Relaxed structures: LaPdP

In LaPdP, every La atom was replaced by Y or Ce. Each began in the structure of LaPdP, and the atoms and the lattice relaxed within its symmetry.

LaPdP (P63/mmc), relaxed in AM05 (VASP):
{"group": "P6_3/mmc", "cell": {"a": 4.222, "c": 7.91}, "sites": [["La", "2a", 0, 0, 0], ["P", "2d", "1/3", "2/3", 0.75], ["Pd", "2c", "1/3", "2/3", 0.25]]}

LaPdP (P63/mmc), relaxed in HSE06 (our DFT code):
{"group": "P6_3/mmc", "cell": {"a": 4.277, "c": 7.931}, "sites": [["La", "2a", 0, 0, 0], ["P", "2d", "1/3", "2/3", 0.75], ["Pd", "2c", "1/3", "2/3", 0.25]]}

YPdP (P63/mmc), relaxed in AM05 (VASP):
{"group": "P6_3/mmc", "cell": {"a": 4.105, "c": 7.489}, "sites": [["P", "2d", "1/3", "2/3", 0.75], ["Pd", "2c", "1/3", "2/3", 0.25], ["Y", "2a", 0, 0, 0]]}

YPdP (P63/mmc), relaxed in vdW-DF3-opt2 (Quantum ESPRESSO):
{"group": "P6_3/mmc", "cell": {"a": 4.15, "c": 7.482}, "sites": [["P", "2d", "1/3", "2/3", 0.75], ["Pd", "2c", "1/3", "2/3", 0.25], ["Y", "2a", 0, 0, 0]]}

YPdP (P63/mmc), relaxed in HSE06 (our DFT code):
{"group": "P6_3/mmc", "cell": {"a": 4.167, "c": 7.435}, "sites": [["P", "2d", "1/3", "2/3", 0.75], ["Pd", "2c", "1/3", "2/3", 0.25], ["Y", "2a", 0, 0, 0]]}

YPdP (P63/mmc), relaxed in WC (SIESTA):
{"group": "P6_3/mmc", "cell": {"a": 4.137, "c": 7.472}, "sites": [["P", "2d", "1/3", "2/3", 0.75], ["Pd", "2c", "1/3", "2/3", 0.25], ["Y", "2a", 0, 0, 0]]}

CePdP (P63/mmc), spin-polarized, relaxed in AM05 (VASP):
{"group": "P6_3/mmc", "cell": {"a": 4.141, "c": 7.738}, "sites": [["Ce", "2a", 0, 0, 0], ["P", "2d", "1/3", "2/3", 0.75], ["Pd", "2c", "1/3", "2/3", 0.25]]}

CePdP (P63/mmc), spin-polarized, relaxed in r2SCAN (our DFT code):
{"group": "P6_3/mmc", "cell": {"a": 4.217, "c": 7.923}, "sites": [["Ce", "2a", 0, 0, 0], ["P", "2d", "1/3", "2/3", 0.75], ["Pd", "2c", "1/3", "2/3", 0.25]]}

YPdP (P63/mmc), held on the lattice of LaPdP, relaxed in PBEsol (our DFT code):
{"group": "P6_3/mmc", "cell": {"a": 4.226, "c": 7.917}, "sites": [["P", "2d", "1/3", "2/3", 0.75], ["Pd", "2c", "1/3", "2/3", 0.25], ["Y", "2a", 0, 0, 0]]}

YPdP (P63/mmc), held on the lattice of LaPdP, relaxed in AM05 (VASP):
{"group": "P6_3/mmc", "cell": {"a": 4.222, "c": 7.91}, "sites": [["P", "2d", "1/3", "2/3", 0.75], ["Pd", "2c", "1/3", "2/3", 0.25], ["Y", "2a", 0, 0, 0]]}

YPdP (P63/mmc), held on the lattice of LaPdP, relaxed in r2SCAN (our DFT code):
{"group": "P6_3/mmc", "cell": {"a": 4.28, "c": 7.994}, "sites": [["P", "2d", "1/3", "2/3", 0.75], ["Pd", "2c", "1/3", "2/3", 0.25], ["Y", "2a", 0, 0, 0]]}

YPdP (P63/mmc), held on the lattice of LaPdP, relaxed in HSE06 (our DFT code):
{"group": "P6_3/mmc", "cell": {"a": 4.277, "c": 7.93}, "sites": [["P", "2d", "1/3", "2/3", 0.75], ["Pd", "2c", "1/3", "2/3", 0.25], ["Y", "2a", 0, 0, 0]]}
